Trigonal HfTeCl2 from first principles

This crystal was derived from HfSeH2 (R3m) by replacing Se by Te, then replacing H by Cl.

Method
We optimised the atoms and lattice with plane-wave HSE06 in our DFT code, keeping the symmetry. For comparison we relaxed it with r2SCAN (our DFT code) and PBEsol+D3(BJ)+SOC (our DFT code).

Computing times, on virtual CPUs of a shared AMD EPYC server
Method | k-points | One run
HSE06 (our DFT code) | 8×8×8 | 50 s on 4 CPUs
r2SCAN (our DFT code) | 8×8×8 | 58 s on 1 CPU
PBEsol+D3(BJ)+SOC (our DFT code) | 8×8×8 | 56 s on 1 CPU
TPSS (VASP) | 8×8×8 | not given
DD-r2SCANH (VASP) | 4×4×4 | not given
RPA@r2SCAN (VASP) | n/a | not given
One run is the wall time to compute the 4-atom cell from scratch, at fixed geometry with those k-points, plus any analysis of its bands, orbitals and charges, which differs between methods. One run of DD-r2SCANH (VASP) leaves out the run for its permittivity. The RPA's time for a cell covers about twenty starts of its program, on the primitive cell and several k-meshes, which count as one run.

The cell's proportions changed by 28% as it relaxed. A machine-learned potential finds that this structure, once disturbed, distorts and gains at least 427 meV per atom.

Structure
The crystal is trigonal (R3m). Its primitive cell in fractional coordinates:
a, b, c = 4.569, 4.569, 5.6 Å; α, β, γ = 114.08°, 114.08°, 60°
Cl 0.6707 0.6707 0.0121
Cl 0.409 0.409 0.227
Te 0.2034 0.2034 0.6102
Hf 0.9964 0.9964 0.9892

Properties
Property | Method and value
Band gap (eV) | HSE06 gives 2.18, r2SCAN gives 1.68, PBEsol+D3(BJ)+SOC gives 1.18
Formation energy (eV/atom) | HSE06 gives −0.996, r2SCAN gives −1.080, PBEsol+D3(BJ)+SOC gives −1.084
Volume per atom (Å³) | HSE06 gives 22.33, r2SCAN gives 22.62, PBEsol+D3(BJ)+SOC gives 21.00
Harmonic-mean electron mass (m_e) | r2SCAN gives 0.655, PBEsol+D3(BJ)+SOC gives 0.503
Harmonic-mean hole mass (m_e) | r2SCAN gives 0.58, PBEsol+D3(BJ)+SOC gives 0.56

In HSE06 the gap is indirect.

Stability
At 0 K, HSE06 finds no imaginary vibration at the zone centre, though the machine-learned potential PET-MAD-S 1.6 finds it unstable against strain. The RPA's numerical error is about 5 meV per atom in a crystal with a clear gap and 15 in one without, or at times three times that, so it doesn't resolve smaller differences. In RPA@r2SCAN (VASP), at the HSE06 geometry, this crystal's formation energy from the elements is −1.046 eV/atom.